Relaxed structures from a DFT study of Au on Zr's site in PbZrO3 (Pbam)

They can include metastable forms and reference structures, such as a clean host or a free molecule. Learned potentials proposed many of the starting structures, and made any amorphous part.

A periodic cell (AuO96Pb32Zr31, charge -2, atomic moments summing to 0.9 μB), relaxed in r2SCAN:
160
Lattice="0 11.8259 -8.2202 0 -11.8259 -8.2202 -11.8314 0 -8.2202" pbc="T T T"
O -8.922 0.001 -22.473
Pb -10.61 1.58 -20.727
O -10.541 -1.838 -20.555
O -10.291 4.051 -20.515
O -5.896 -0.004 -18.85
O -11.826 -5.898 -18.712
O -8.826 -0.057 -18.593
Zr -10.423 -7.382 -18.52
Zr -10.287 -1.48 -18.49
Zr -7.471 1.471 -18.505
Zr -10.418 4.47 -18.49
O -9.052 -3.092 -18.423
O -6.125 -2.788 -18.312
O -11.679 -8.971 -18.244
O -5.754 2.829 -18.232
O -11.694 2.859 -18.159
O -8.769 3.019 -18.177
Pb -10.56 -10.299 -16.46
O -10.113 -6.962 -16.518
Pb -7.138 -1.52 -16.488
Pb -10.598 1.566 -16.463
Pb -7.675 4.391 -16.478
Pb -10.057 7.439 -16.465
O -7.659 -4.629 -16.44
O -10.643 -1.161 -16.436
O -4.735 -1.154 -16.447
O -7.079 1.109 -16.432
O -1.183 1.148 -16.436
Pb -4.717 1.529 -16.446
O -10.055 4.798 -16.421
O -7.68 7.05 -16.43
Pb -7.89 -7.421 -16.254
Pb -10.173 -4.562 -16.258
O -11.646 2.844 -14.656
O -8.687 3.079 -14.672
O -2.75 3.075 -14.658
O -8.565 -8.814 -14.576
O -3.171 -3.117 -14.613
O -6.142 -2.713 -14.619
O -5.719 2.842 -14.641
O -9.059 8.722 -14.622
O -11.484 -9.354 -14.516
O -9.112 -3.107 -14.488
Au -11.35 -7.351 -14.381
Zr -4.485 -7.4 -14.391
Zr -7.274 -4.43 -14.38
Zr -10.31 -1.453 -14.393
Zr -4.402 -1.483 -14.382
Zr -1.572 1.416 -14.387
Zr -7.446 1.473 -14.381
Zr -4.464 4.448 -14.379
Zr -10.398 4.455 -14.38
Zr -7.32 7.371 -14.39
Zr -10.314 10.336 -14.381
O -5.816 -5.851 -14.274
O -11.54 -5.343 -14.302
O -8.866 0.001 -14.225
O -2.991 -0.013 -14.212
O -11.827 5.908 -14.225
O -5.862 5.929 -14.24
O -8.756 -5.82 -14.073
O -2.932 -5.942 -14.002
O -0.081 -0.103 -14.014
O -5.898 0.032 -13.985
O -11.796 0.064 -13.973
O -8.833 5.889 -14.002
O -2.87 5.881 -14.019
Pb -7.99 -7.484 -12.666
Pb -10.078 -4.506 -12.566
Pb -7.1 -1.477 -12.356
Pb -4.778 -10.347 -12.348
O -7.25 -10.077 -12.323
O -4.277 -7.743 -12.327
Pb -1.786 -7.353 -12.336
Pb -4.121 -4.452 -12.329
O -1.627 -4.085 -12.339
O -7.396 -4.043 -12.322
O -4.611 -1.86 -12.327
O -10.54 -1.817 -12.322
Pb -1.152 -1.439 -12.286
Pb -10.65 1.446 -12.326
Pb -4.768 1.445 -12.304
O -7.264 1.845 -12.328
O -1.333 1.837 -12.335
O -10.16 4.053 -12.347
O -4.265 4.089 -12.33
Pb -7.705 4.482 -12.335
Pb -10.009 7.434 -12.282
O -7.49 7.746 -12.349
O -4.574 9.953 -12.332
Pb -1.828 4.419 -12.247
Pb -4.17 7.372 -12.243
Pb -7.07 10.302 -12.24
O -5.925 -0.011 -10.676
O -8.84 5.896 -10.691
O -8.883 -5.915 -10.57
O -2.936 -5.936 -10.647
O -11.817 0.028 -10.642
O -0.037 -0.033 -10.601
O -2.968 5.918 -10.642
O -5.867 5.967 -10.473
O -8.874 0.001 -10.435
O -2.982 0.025 -10.427
O -0.062 5.879 -10.409
Zr -1.527 -10.356 -10.275
Zr -4.516 -7.385 -10.298
O -5.835 -5.844 -10.34
Zr -7.368 -4.484 -10.323
Zr -1.416 -4.438 -10.281
Zr -10.29 -1.48 -10.288
Zr -4.396 -1.463 -10.278
Zr -7.463 1.483 -10.274
Zr -1.502 1.464 -10.29
Zr -4.522 4.447 -10.262
Zr -7.368 7.377 -10.253
Zr -1.421 7.397 -10.279
Zr -4.367 10.373 -10.282
O -3.159 -3.104 -10.053
O -0.196 -2.82 -10.05
O -5.717 2.801 -10.072
O -2.761 3.112 -10.054
O -2.793 -8.742 -10.006
O -8.984 -3.018 -9.956
O -6.081 -2.838 -9.964
O -8.732 3.058 -9.985
O -3.178 8.7 -10.05
O -0.177 9.003 -9.996
Pb -1.786 -7.422 -8.26
Pb -4.252 -4.401 -8.308
Pb -7.16 -1.599 -8.27
Pb -1.224 -1.472 -8.267
O -4.122 -7.039 -8.223
O -1.76 -4.788 -8.232
O -10.661 -1.111 -8.219
O -4.721 -1.093 -8.227
O -7.058 1.117 -8.235
O -1.202 1.124 -8.21
Pb -4.678 1.512 -8.246
Pb -1.716 4.375 -8.246
O -4.142 4.765 -8.228
O -1.8 7.052 -8.222
Pb -4.167 7.411 -8.217
Pb -1.187 10.309 -8.204
O -3.179 -3.084 -6.472
O -6.09 -2.832 -6.458
O -0.167 8.96 -6.465
O -0.301 -2.66 -6.361
O -5.657 2.756 -6.354
O -2.751 3.104 -6.417
Zr -1.53 -4.343 -6.172
Zr -4.398 -1.46 -6.176
Zr -7.42 1.377 -6.184
Zr -1.528 1.48 -6.159
Zr -1.419 7.37 -6.162
O -2.935 -0.013 -6.008
O -5.883 -0.028 -5.754
O -1.649 -4.049 -4.099
Pb -1.157 -1.44 -4.149
O -1.336 1.854 -4.104
O -2.945 -0.004 -2.203

A periodic cell (AuO96Pb32Zr31, atomic moments summing to 1 μB), relaxed in r2SCAN:
160
Lattice="0 11.8259 -8.2202 0 -11.8259 -8.2202 -11.8314 0 -8.2202" pbc="T T T"
O -8.879 -0.008 -22.426
O -11.827 0.007 -22.223
Pb -10.667 1.486 -20.607
O -10.373 4.074 -20.584
O -10.505 -1.863 -20.538
O -11.812 -0.01 -18.858
O -5.901 -0.011 -18.85
O -8.826 -0.056 -18.628
O -11.821 5.92 -18.65
Zr -10.405 -7.403 -18.491
Zr -10.288 -1.478 -18.482
Zr -7.449 1.456 -18.5
Zr -10.401 4.429 -18.496
O -8.719 3.06 -18.273
O -11.639 -9.025 -18.232
O -9.087 -3.134 -18.222
O -6.126 -2.823 -18.249
O -11.665 2.821 -18.218
O -5.733 2.81 -18.221
Pb -10.596 -10.257 -16.417
Pb -7.632 -7.445 -16.431
O -10.084 -7.108 -16.374
O -7.706 -4.819 -16.417
Pb -10.094 -4.43 -16.401
Pb -7.134 -1.52 -16.441
O -10.652 -1.148 -16.428
O -4.749 -1.15 -16.421
O -7.097 1.123 -16.433
O -1.165 1.168 -16.409
Pb -10.617 1.519 -16.44
Pb -4.71 1.514 -16.446
Pb -7.662 4.373 -16.438
O -10.078 4.748 -16.443
O -7.709 7.022 -16.438
Pb -10.103 7.427 -16.435
O -11.563 -9.01 -14.634
O -8.503 -8.713 -14.556
O -9.042 -3.098 -14.649
O -3.13 -3.081 -14.63
O -6.077 -2.886 -14.63
O -11.621 2.783 -14.612
O -5.697 2.768 -14.632
O -8.665 3.102 -14.6
O -9.065 8.716 -14.619
O -2.697 3.151 -14.539
Au -10.338 -7.412 -14.366
Zr -4.495 -7.393 -14.379
Zr -7.34 -4.43 -14.379
Zr -10.295 -1.487 -14.365
Zr -4.38 -1.479 -14.365
Zr -7.451 1.449 -14.373
Zr -1.548 1.443 -14.367
Zr -10.418 4.436 -14.371
Zr -4.497 4.435 -14.358
Zr -7.353 7.361 -14.376
Zr -10.293 10.342 -14.374
O -6.035 -6.029 -14.197
O -8.885 -0.002 -14.218
O -2.981 0.032 -14.224
O -5.981 5.847 -14.249
O -9.006 -5.922 -13.989
O -2.998 -5.903 -13.99
O -5.94 -0.039 -13.989
O -8.905 5.904 -13.995
O -3.038 5.943 -13.961
Pb -1.594 4.501 -12.515
Pb -7.671 -7.425 -12.445
Pb -4.732 -10.358 -12.317
O -7.192 -9.996 -12.316
O -4.305 -7.775 -12.316
Pb -1.811 -7.41 -12.322
Pb -10.099 -4.518 -12.292
Pb -4.113 -4.457 -12.288
O -7.598 -4.146 -12.341
O -1.638 -4.086 -12.313
O -10.509 -1.857 -12.317
O -4.573 -1.853 -12.321
Pb -7.077 -1.464 -12.268
Pb -1.139 -1.489 -12.284
Pb -10.677 1.446 -12.333
Pb -4.765 1.485 -12.335
O -7.225 1.842 -12.319
O -1.284 1.838 -12.325
O -10.244 4.072 -12.307
O -4.422 4.057 -12.319
Pb -7.69 4.434 -12.336
Pb -4.132 7.336 -12.278
Pb -10.036 7.367 -12.303
O -7.566 7.709 -12.31
O -4.569 9.972 -12.311
Pb -7.057 10.316 -12.279
O -2.967 -5.922 -10.656
O -5.905 -0.013 -10.659
O -8.899 -5.938 -10.648
O -11.818 -0.009 -10.637
O -8.884 5.881 -10.598
O -2.971 5.907 -10.625
O -5.915 -5.929 -10.405
O -0.006 -5.934 -10.388
O -8.831 -0.052 -10.444
O -2.922 -0.041 -10.417
O -5.924 5.894 -10.391
Zr -1.526 -10.359 -10.255
Zr -4.483 -7.395 -10.252
Zr -7.358 -4.484 -10.284
Zr -1.425 -4.465 -10.259
Zr -10.287 -1.479 -10.265
Zr -4.368 -1.477 -10.269
Zr -7.444 1.459 -10.257
Zr -1.522 1.469 -10.281
Zr -4.465 4.426 -10.295
Zr -7.343 7.354 -10.252
Zr -1.434 7.358 -10.264
Zr -4.37 10.352 -10.259
O -6.137 -2.831 -10.068
O -2.759 -8.739 -10.048
O -9.086 -3.131 -10.023
O -3.169 -3.13 -10.026
O -0.211 -2.82 -10.033
O -5.741 2.805 -9.987
O -2.822 3.024 -9.962
O -8.701 3.062 -10.017
O -3.156 8.719 -9.986
O -0.209 9.005 -10.021
Pb -1.679 -7.422 -8.186
O -4.116 -7.08 -8.203
O -1.801 -4.816 -8.211
Pb -4.189 -4.412 -8.215
Pb -7.125 -1.569 -8.228
Pb -1.207 -1.513 -8.217
O -10.64 -1.163 -8.208
O -4.748 -1.176 -8.215
O -7.092 1.09 -8.211
O -1.17 1.115 -8.21
Pb -4.66 1.534 -8.242
Pb -1.747 4.362 -8.225
O -4.145 4.764 -8.197
O -1.777 7.034 -8.203
Pb -4.164 7.423 -8.211
Pb -1.203 10.276 -8.212
O -3.149 -3.098 -6.435
O -6.103 -2.855 -6.388
O -0.172 -2.85 -6.408
O -5.662 2.753 -6.396
O -2.741 3.098 -6.382
O -0.186 8.99 -6.399
Zr -1.461 -4.415 -6.153
Zr -7.399 1.391 -6.157
Zr -1.53 1.447 -6.155
Zr -4.379 -1.486 -6.15
Zr -1.431 7.37 -6.147
O -2.965 -0.008 -6.013
O -0.027 5.882 -6.003
O -0.223 -5.991 -5.909
O -0.003 -0.024 -5.773
O -5.913 -0.044 -5.747
O -1.67 -4.063 -4.086
Pb -1.155 -1.469 -4.063
O -1.318 1.817 -4.097
O -2.933 -0.024 -2.174

A periodic cell (AuO48Pb16Zr15, charge -1), relaxed in r2SCAN:
80
Lattice="-5.9157 0 8.2202 5.9157 0 8.2202 0 11.8259 0" pbc="T T T"
O -0.2 9.049 1.749
O 0.467 2.479 1.919
Au 0.799 4.455 2.039
O 0.403 6.437 2.11
Zr -1.481 7.431 2.058
O 0.012 11.8 2.519
Pb 1.785 7.341 3.901
Pb 1.201 1.556 4.002
O 1.071 4.23 4.047
O -1.324 1.889 4.116
O -1.61 7.62 4.114
O 1.321 9.946 4.122
Pb -1.796 4.463 4.241
Pb -1.149 10.416 4.187
O 0.008 0.003 5.777
O 2.97 5.85 5.819
O -2.972 5.878 5.974
O -2.9 11.805 5.999
O 3.036 11.755 6.024
Zr 4.37 1.479 6.142
Zr 1.375 4.475 6.111
O -0.006 5.952 6.149
Zr 1.557 10.37 6.146
Zr -1.509 1.513 6.174
Zr -1.424 7.394 6.214
O -3.16 8.713 6.223
Zr -4.352 10.382 6.177
O 3.033 3.022 6.276
O -0.175 9.02 6.4
O 0.137 2.854 6.471
O -2.856 3.05 6.476
O 2.811 8.757 6.471
Pb -4.63 1.559 8.132
Pb 4.103 4.447 8.096
O -1.147 1.094 8.221
O 4.771 1.184 8.212
Pb 1.238 1.608 8.199
O 1.767 4.736 8.181
O 4.169 7.003 8.203
Pb 1.744 7.439 8.151
Pb -1.177 10.283 8.203
Pb 4.705 10.285 8.151
O -4.671 10.672 8.224
O 1.196 10.685 8.212
O -4.551 4.639 8.296
O -1.727 7.269 8.251
Pb -4.252 7.399 8.412
Pb -2.003 4.46 8.484
O 0.257 2.832 10.037
O 3.183 3.044 10.002
O 2.797 8.724 9.994
O -0.165 9.093 10.051
O -2.599 3.051 10.178
O -3.197 8.684 10.166
Zr -1.476 1.391 10.268
Zr 4.393 1.447 10.263
Zr 1.512 4.454 10.272
Zr -1.323 7.399 10.286
Zr -4.394 10.363 10.296
Zr 1.567 10.371 10.265
O 0.114 5.941 10.38
O -2.925 11.786 10.431
O 3.037 11.786 10.433
O 3.166 5.776 10.531
O -2.748 5.92 10.561
O 0.102 0.018 10.665
Pb -1.863 4.386 12.052
O -1.251 1.76 12.326
O 1.639 4.125 12.341
O -1.523 7.778 12.328
O 1.345 9.959 12.322
Pb -1.125 10.344 12.346
Pb 1.171 1.497 12.356
Pb 1.783 7.489 12.547
O 0.042 11.816 14.029
O 0.027 5.96 14.189
Zr -1.45 7.364 14.344
Zr 1.372 4.453 14.384
O 0.158 2.806 14.542
O -0.176 8.996 14.613

A periodic cell (AuO48Pb16Zr15, charge -3), relaxed in r2SCAN:
80
Lattice="-5.9157 0 8.2202 5.9157 0 8.2202 0 11.8259 0" pbc="T T T"
Au 0.766 5.165 1.428
O -0.032 8.815 1.723
O 0.23 2.545 1.911
Zr -1.463 7.422 2.07
O -0.134 11.574 2.233
O -0.136 6.101 2.949
Pb 1.294 1.839 3.766
Pb 1.717 7.224 4.049
O -1.244 1.643 4.087
Pb -1.612 4.546 4.084
O -1.748 7.882 4.141
O 1.321 10.018 4.103
Pb -1.169 10.521 4.128
O 1.669 4.035 4.222
O -2.919 5.858 5.739
O -2.936 0.003 5.948
O -0.026 5.882 5.942
O 2.942 5.939 5.853
O -0.057 11.675 5.971
O 3.034 11.761 6.031
Zr -1.471 1.472 6.132
Zr 4.396 1.461 6.144
Zr 1.594 10.358 6.119
Zr 1.426 4.443 6.182
Zr -1.429 7.39 6.163
Zr -4.35 10.39 6.174
O -2.763 3.027 6.337
O -3.083 8.767 6.399
O 2.862 8.756 6.422
O 0.163 2.83 6.469
O 3.062 2.976 6.478
O -0.065 8.877 6.451
O -4.151 4.325 8.109
Pb 4.179 4.402 8.126
Pb 1.765 7.446 8.126
Pb -1.128 10.307 8.104
O -1.172 1.092 8.208
O 4.711 1.12 8.184
Pb 1.291 1.541 8.152
O 1.81 4.816 8.225
O 4.15 7.015 8.248
O -1.743 7.054 8.202
O -4.631 10.572 8.215
O 1.269 10.637 8.218
Pb -4.55 1.852 8.269
Pb -1.849 4.332 8.305
Pb -4.212 7.643 8.268
Pb 4.812 10.376 8.277
O 0.261 2.78 9.963
O 3.158 3.051 9.96
O -3.066 8.776 10.026
O -0.152 9.043 10.021
O -2.617 3.017 10.113
O 2.771 8.686 10.082
Zr 4.39 1.446 10.22
Zr -1.435 1.392 10.253
Zr 1.458 4.43 10.26
O 0.064 5.918 10.332
Zr -1.368 7.388 10.257
Zr -4.339 10.378 10.305
Zr 1.55 10.351 10.259
O -2.942 0.009 10.414
O 2.963 11.782 10.457
O 3.033 5.832 10.684
O -2.858 6.049 10.727
O 0.069 11.788 10.674
Pb -2.002 4.368 12.018
O -1.278 1.749 12.319
O 1.559 4.007 12.275
Pb 1.802 7.462 12.322
O -1.383 7.773 12.343
O 1.346 9.93 12.338
Pb -1.114 10.292 12.345
Pb 1.192 1.467 12.387
O 0.021 11.772 14.014
Zr 1.427 4.448 14.252
O 0.048 5.915 14.347
Zr -1.397 7.376 14.356
O 0.184 2.791 14.554
O -0.117 8.968 14.658

A periodic cell (AuO48Pb16Zr15, charge -3), relaxed in r2SCAN:
80
Lattice="-5.9157 0 8.2202 5.9157 0 8.2202 0 11.8259 0" pbc="T T T"
O -0.117 9.025 1.913
Zr -1.481 7.471 2.065
O -0.061 0.033 2.47
O -0.147 6.023 2.482
O -0.017 2.776 2.646
Pb -1.418 4.404 3.776
Pb 1.507 6.85 3.878
Pb 1.349 1.403 3.967
O -1.905 1.627 4.138
O -1.704 7.857 4.146
O 1.333 10.123 4.115
Pb -1.108 10.381 4.142
O 1.735 4.486 4.211
O 0.016 0.069 5.745
O -2.934 5.93 5.772
O 2.982 0.008 6.084
Zr -1.532 1.47 6.118
Zr 4.409 1.501 6.125
O 0.05 5.982 6.053
Zr 1.565 10.347 6.146
O 0.053 2.886 6.209
Zr 1.41 4.396 6.184
O 2.938 6.034 6.156
Zr -1.434 7.368 6.16
Zr -4.36 10.3 6.204
O -2.962 11.781 6.262
O 3.065 3.054 6.431
O -3.135 8.721 6.42
O -0.164 9.044 6.378
O 2.897 8.858 6.466
O -2.91 2.957 6.599
Pb -4.587 1.443 7.945
Pb 1.824 7.323 8.007
Pb 4.209 4.429 8.053
O -3.964 4.957 8.087
O -1.104 1.144 8.222
O 4.723 1.282 8.243
Pb 1.287 1.417 8.169
Pb -1.726 4.389 8.222
O 1.72 4.744 8.244
O -1.704 7.145 8.209
Pb -1.244 10.239 8.195
Pb 4.702 10.247 8.161
O 1.164 10.792 8.19
O 4.279 7.164 8.258
O -4.742 10.646 8.256
Pb -4.086 7.266 8.448
Au -4.967 3.884 9.492
O -0.051 8.98 9.909
O 3.304 3.256 10.034
O 2.874 8.907 10.014
O -2.915 8.956 10.05
O -2.411 3.189 10.056
O 0.419 2.637 10.156
O 2.704 0.213 10.288
Zr -1.462 1.396 10.256
Zr 4.355 1.444 10.261
Zr 1.482 4.443 10.275
Zr -1.32 7.41 10.311
Zr -4.35 10.327 10.28
Zr 1.502 10.339 10.255
O -3.119 0.19 10.394
O -0.038 5.809 10.378
O -2.947 6.173 10.478
O 2.885 6.017 10.634
O -0.11 11.701 10.687
Pb -1.947 4.376 11.936
Pb 1.37 1.518 12.181
O -1.467 1.794 12.32
O 1.652 4.022 12.306
O -1.343 7.751 12.336
O 1.34 10.033 12.347
Pb 1.823 7.354 12.405
Pb -1.137 10.354 12.461
O -0.013 11.817 14.136
Zr 1.483 4.438 14.286
O 0.07 5.924 14.298
Zr -1.39 7.344 14.335
O 0.149 2.864 14.579
O -0.193 9.046 14.632

A periodic cell (AuO48Pb16Zr15, charge -3), relaxed in r2SCAN:
80
Lattice="-5.9157 0 8.2202 5.9157 0 8.2202 0 11.8259 0" pbc="T T T"
O 0.006 6.221 1.631
O -0.162 2.922 1.657
O -0.311 9.144 1.923
O 0.104 0.097 2.374
Au 0.846 4.989 2.982
Pb 1.214 1.4 4.114
O -1.293 1.81 4.107
O -1.627 7.695 4.086
O 1.327 10.088 4.089
Pb -1.157 10.352 4.106
Pb 1.801 7.57 4.223
O 1.807 3.79 4.291
Pb -1.791 4.38 4.282
O 0.074 0.083 5.814
O 2.958 5.92 5.776
O -2.905 5.895 5.895
O 0.075 6 6.039
O -2.897 11.786 5.99
O 3.046 11.77 5.952
Zr -1.515 1.499 6.204
Zr 4.383 1.538 6.244
O -2.859 3.006 6.219
Zr -1.414 7.385 6.178
O -3.154 8.739 6.188
O 2.71 8.729 6.22
O -0.208 9.092 6.233
Zr -4.354 10.389 6.214
Zr 1.542 10.421 6.163
Zr 1.484 4.476 6.262
O 0.107 2.924 6.486
O 3 2.953 6.592
O -4.184 4.501 8.113
O 4.596 0.996 8.212
O -1.217 1.07 8.222
O 1.746 4.907 8.247
O 4.029 7.261 8.18
Pb 1.633 7.432 8.169
O -1.511 7.455 8.197
Pb -1.233 10.22 8.154
Pb 4.687 10.396 8.222
O -4.748 10.565 8.215
O 1.206 10.579 8.207
Pb 1.289 1.679 8.259
Pb -4.516 2.131 8.535
Pb -1.864 4.431 8.462
Pb -4.176 7.033 8.537
Pb 4.386 4.478 8.598
O 0.071 3.013 9.937
O 2.922 2.891 9.961
O -2.713 2.955 10.059
O -2.681 5.902 10.146
O 2.588 8.605 10.126
O -0.294 9.232 10.111
O -3.232 8.665 10.164
Zr -4.372 10.366 10.244
Zr -1.446 1.37 10.281
Zr 4.366 1.445 10.273
Zr 1.441 4.499 10.279
Zr -1.343 7.468 10.294
Zr 4.364 7.493 10.274
Zr 1.513 10.388 10.294
O 0.222 6.149 10.383
O 3.14 11.589 10.4
O -2.843 11.72 10.406
O 3.249 5.661 10.508
O 0.237 0.192 10.636
Pb -1.959 4.296 11.975
O -1.327 1.847 12.339
O 1.601 4.152 12.301
O -1.628 7.71 12.322
O 1.327 10.007 12.337
Pb 1.184 1.506 12.516
Pb 1.754 7.57 12.545
Pb -1.18 10.321 12.513
O 0.041 0.026 14.004
Zr 1.374 4.48 14.347
O 0.083 6.047 14.327
Zr -1.454 7.356 14.397
O -0.259 9.071 14.447
O 0.102 2.877 14.565

A periodic cell (AuO48Pb16Zr15, charge +1), relaxed in HSE06:
80
Lattice="-5.9157 0 8.2202 5.9157 0 8.2202 0 11.8259 0" pbc="T T T"
O 0.232 2.938 1.768
O -0.148 8.963 1.837
Zr -1.36 7.327 2.056
O 0.047 5.816 2.182
O 0.007 0.024 2.391
O 1.513 4.13 4.038
Pb 1.121 1.509 4.093
O -1.305 1.842 4.105
Pb -1.764 4.409 4.06
Pb 1.822 7.352 4.115
O -1.602 7.652 4.112
O 1.334 10.033 4.112
Pb -1.071 10.326 4.136
O 2.934 5.917 5.797
O 0 11.825 5.827
O -2.965 5.909 5.891
O -2.948 0.006 6.013
O 2.984 11.821 6.039
O -0.006 5.895 6.076
Zr -1.542 1.472 6.164
Zr 4.375 1.471 6.18
Zr 1.43 4.457 6.186
Zr -1.399 7.371 6.178
Zr -4.345 10.368 6.171
Zr 1.569 10.369 6.168
O 3.159 3.115 6.288
O 0.197 2.824 6.377
O -2.772 3.099 6.395
O -3.129 8.737 6.367
O 2.786 8.734 6.399
O -0.18 9.004 6.383
O -1.2 1.213 8.229
O 4.729 1.261 8.242
Pb -4.723 1.631 8.248
Pb 1.153 1.587 8.225
Pb -1.763 4.402 8.198
O 1.762 4.69 8.21
O -1.772 7.068 8.235
O 4.176 7.071 8.222
Pb -4.121 7.461 8.242
Pb 1.823 7.474 8.238
Pb 4.779 10.23 8.238
Pb -1.149 10.29 8.205
O -4.715 10.61 8.219
O 1.196 10.641 8.23
Pb 4.204 4.332 8.283
O -4.176 4.726 8.306
O 0.15 2.852 10.043
O -3.111 8.746 10.045
O -0.135 8.959 10.036
O -2.866 3.135 10.126
O 3.153 3.098 10.104
O 2.84 8.748 10.07
Zr -1.521 1.446 10.304
Zr 4.341 1.427 10.291
Au -4.397 4.442 10.285
Zr 1.407 4.458 10.281
Zr -1.38 7.412 10.274
Zr 1.562 10.345 10.287
Zr -4.342 10.367 10.281
O -2.959 0.024 10.413
O 2.946 0.015 10.422
O -0.017 5.903 10.397
O -0.026 0.005 10.61
O -3.033 5.875 10.635
O 2.973 5.909 10.592
O -1.304 1.819 12.335
O 1.594 4.135 12.344
Pb 1.889 7.389 12.345
O -1.659 7.658 12.314
O 1.325 10.021 12.326
Pb 1.12 1.48 12.381
Pb -1.8 4.439 12.383
Pb -1.105 10.358 12.4
O -0.002 11.821 14.018
O -0.027 5.876 14.247
Zr 1.43 4.453 14.361
Zr -1.408 7.363 14.378
O 0.212 2.814 14.593
O -0.192 9 14.574

A periodic cell (AuO48Pb16Zr15, net moment 1 μB), relaxed in HSE06:
80
Lattice="-5.9157 0 8.2202 5.9157 0 8.2202 0 11.8259 0" pbc="T T T"
O 0.266 2.845 1.825
O -0.155 8.964 1.829
Au 1.482 4.435 2.066
Zr -1.472 7.433 2.058
O -0.268 5.824 2.252
O -0.006 0.016 2.385
Pb -1.591 4.504 3.838
Pb 1.123 1.513 4.004
O -1.289 1.815 4.1
O 1.419 4.133 4.058
O -1.695 7.712 4.128
O 1.331 10.027 4.111
Pb 1.794 7.32 4.16
Pb -1.094 10.346 4.211
O 0.048 0.024 5.813
O 2.933 5.902 5.822
O -2.975 5.893 5.88
O 0.031 5.954 6.036
O -2.848 11.74 6.043
O 3.055 11.755 6.033
Zr -1.528 1.494 6.147
Zr 1.438 4.443 6.147
Zr 4.389 1.496 6.16
Zr -1.426 7.349 6.175
Zr -4.335 10.379 6.177
Zr 1.569 10.388 6.16
O 3.078 3.037 6.339
O -0.24 9.036 6.342
O 0.137 2.858 6.423
O -2.867 2.998 6.449
O -3.196 8.684 6.393
O 2.739 8.709 6.377
O -1.156 1.143 8.216
O 4.714 1.213 8.236
Pb -4.725 1.638 8.226
Pb 1.192 1.579 8.165
Pb -1.781 4.373 8.207
Pb 4.195 4.396 8.217
O 1.752 4.691 8.211
O -1.784 7.07 8.231
O 4.116 7.055 8.214
Pb 1.773 7.482 8.194
Pb -1.166 10.295 8.178
Pb 4.769 10.284 8.205
O -4.722 10.603 8.22
O 1.177 10.63 8.216
O -4.167 4.703 8.298
Pb -4.149 7.41 8.255
O -3.106 8.749 10.041
O 2.811 8.795 9.981
O -0.115 8.905 10.035
O 0.295 2.725 10.077
O -2.569 3.125 10.131
O 3.233 3.179 10.152
Zr -1.494 1.377 10.268
Zr 4.35 1.431 10.273
Zr 1.41 4.466 10.274
Zr -1.416 7.422 10.271
Zr -4.364 10.346 10.284
Zr 1.538 10.353 10.291
O -2.985 0.024 10.408
O 2.906 0.06 10.406
O -0.183 5.755 10.401
O -3.108 5.913 10.633
O 2.837 5.971 10.645
O -0.016 11.762 10.648
Pb -1.738 4.408 12.128
Pb 1.135 1.521 12.259
O -1.257 1.807 12.329
O 1.426 4.11 12.341
O -1.667 7.636 12.317
O 1.366 10.005 12.338
Pb 1.819 7.374 12.457
Pb -1.103 10.342 12.49
O 0.034 11.823 14.051
Zr 1.439 4.427 14.343
O 0.023 5.927 14.317
Zr -1.427 7.333 14.379
O -0.241 9.019 14.544
O 0.141 2.853 14.678

A periodic cell (AuO48Pb16Zr15, charge -1), relaxed in HSE06:
80
Lattice="-5.9157 0 8.2202 5.9157 0 8.2202 0 11.8259 0" pbc="T T T"
O 0.274 2.805 1.832
O -0.216 9.062 1.87
O 0.022 0.045 2.394
O -0.232 6.202 2.724
Pb -1.504 4.664 3.921
Pb 1.121 1.499 3.986
Pb 1.565 7.165 3.986
O -1.29 1.765 4.099
O 1.421 4.174 4.051
O 1.314 10.037 4.109
Pb -1.122 10.432 4.139
O -1.858 7.891 4.179
O 0.056 0.022 5.815
O -2.971 5.878 5.816
O -0.029 5.948 5.923
O 2.901 5.926 5.964
O 3.03 11.779 6.027
Zr -1.527 1.492 6.139
Zr 4.403 1.477 6.135
Zr 1.432 4.446 6.108
Zr 1.569 10.377 6.132
O -2.843 11.726 6.068
Zr -1.473 7.39 6.166
Zr -4.337 10.382 6.187
O 0.127 2.864 6.404
O -2.877 2.977 6.417
O 3.077 3.039 6.353
O -0.21 9.007 6.376
O -3.223 8.678 6.479
O 2.806 8.774 6.46
Pb 1.247 1.558 8.11
Pb 4.139 4.395 8.072
Pb 1.792 7.47 8.123
Pb 4.755 10.314 8.14
O -1.112 1.111 8.205
O 4.721 1.202 8.225
Pb -4.726 1.651 8.204
Pb -1.754 4.386 8.196
O 1.706 4.666 8.202
O -1.8 7.06 8.214
Pb -1.164 10.28 8.164
O -4.723 10.606 8.229
O 1.168 10.656 8.216
O -4.155 4.625 8.286
O 4.155 7.07 8.261
Pb -4.162 7.389 8.263
O 2.708 8.774 9.991
O -0.157 8.909 10.023
O 0.457 2.617 10.11
O -2.235 3.137 10.094
O 3.243 3.178 10.1
O -3.143 8.72 10.058
Zr -1.444 1.331 10.244
Zr 4.361 1.483 10.259
Au -4.44 4.399 10.268
Zr 1.459 4.445 10.265
O -0.202 5.7 10.346
Zr -1.431 7.403 10.279
Zr 4.385 7.516 10.287
Zr -4.37 10.356 10.283
Zr 1.532 10.381 10.275
O -2.984 0.029 10.406
O 2.928 0.056 10.39
O -3.139 5.911 10.583
O 2.854 5.952 10.681
O -0.002 11.724 10.698
Pb -1.651 4.362 11.987
Pb 1.196 1.584 12.205
O -1.218 1.802 12.333
O 1.346 4.093 12.341
O -1.551 7.585 12.315
Pb 1.755 7.423 12.427
O 1.364 9.98 12.35
Pb -1.084 10.304 12.48
O 0.002 11.781 14.095
Zr 1.435 4.43 14.349
O 0.014 5.914 14.4
Zr -1.451 7.326 14.351
O -0.225 9.003 14.559
O 0.122 2.857 14.695
